Crystal record: Au2AgAl (P4/mmm)

The starting structure is a calculated one from the Alexandria database (agm003190898).

Method
Structure relaxed by r2SCAN in our DFT code. Relaxed separately: the hybrid HSE06 (our DFT code).

Computing times, on virtual CPUs of a shared AMD EPYC server
Method | k-points | One run
r2SCAN (our DFT code) | 11×11×5 | 24 s on 1 CPU
r2SCAN (VASP) | 11×11×5 | not given
r2SCAN+D3(BJ) (our DFT code) | 11×11×5 | 17 s on 1 CPU
MS1 (VASP) | 11×11×5 | not given
HSE06 (our DFT code) | 9×9×4 | 44 s on 2 CPUs
HISS (our DFT code) | 9×9×4 | 48 s on 2 CPUs
One run is the wall time to compute the 4-atom cell from scratch, at fixed geometry with those k-points, plus any analysis of its bands, orbitals and charges, which differs between methods.

The plasma energy is the unscreened one, from the bands' slopes on the Fermi surface, which was sampled on a fine grid of its own, and not on the k-mesh. It is not the plasmon's energy, which is shifted by transitions between bands. Among metals that have been measured, Drude fits to optical data mostly come within 10% of such values for simple and noble metals. They are up to about 40% lower for transition metals and their compounds, and lower still for strongly correlated ones. The mean over directions is a root mean square. Spin-orbit coupling can matter with Au: in tests on metals with 5d elements, it lowered the plasma energy by 5% typically and 17% at most. The product ρλ of resistivity and mean free path follows from the Fermi surface alone, which was sampled on a fine grid of its own, and not on the k-mesh. It assumes one mean free path λ for all electrons, and gives neither ρ nor λ by itself. The smaller it is, the less resistivity a thin film's or wire's surfaces add. As a guide to real films it is rough: among metals that have been measured, fits to resistivity against thickness match it for some, and are larger for most, at times tenfold. The mean over directions is a harmonic one. Spin-orbit coupling can matter with Au: in tests on W and Pt, it raised ρλ by 10 to 25%. HSE06 tends to make a metal's bands too wide and its moments too large, so a GGA is often nearer to measurement.

Structure
data_Au2AgAl
_symmetry_space_group_name_H-M 'P4/mmm'
_symmetry_Int_Tables_number 123
_cell_length_a 3.1
_cell_length_b 3.1
_cell_length_c 6.942
_cell_angle_alpha 90
_cell_angle_beta 90
_cell_angle_gamma 90
loop_
_atom_site_label
_atom_site_fract_x
_atom_site_fract_y
_atom_site_fract_z
Al1 0.5 0.5 0.5
Ag1 0.5 0.5 0
Au1 0 0 0.2784

Properties
Property | r2SCAN | HSE06
Formation energy (eV/atom) | −0.246 | −0.253
Volume per atom (Å³) | 16.68 | 16.78
Drude plasma energy (mean over directions), in eV | 7.75 | n/a
Resistivity times mean free path, ρλ (mean over directions), in 10⁻¹⁶ Ω m² | 10.58 | n/a

It has no band gap in r2SCAN. It has none in HSE06 or HISS either. The force field EAM has no result, as it relaxes the parent to another structure.

Stability
At 0 K, PBEsol in our DFT code finds an imaginary vibration in a supercell of 128 atoms, which may only come from too few k-points, though HSE06 finds no imaginary vibration at the zone centre.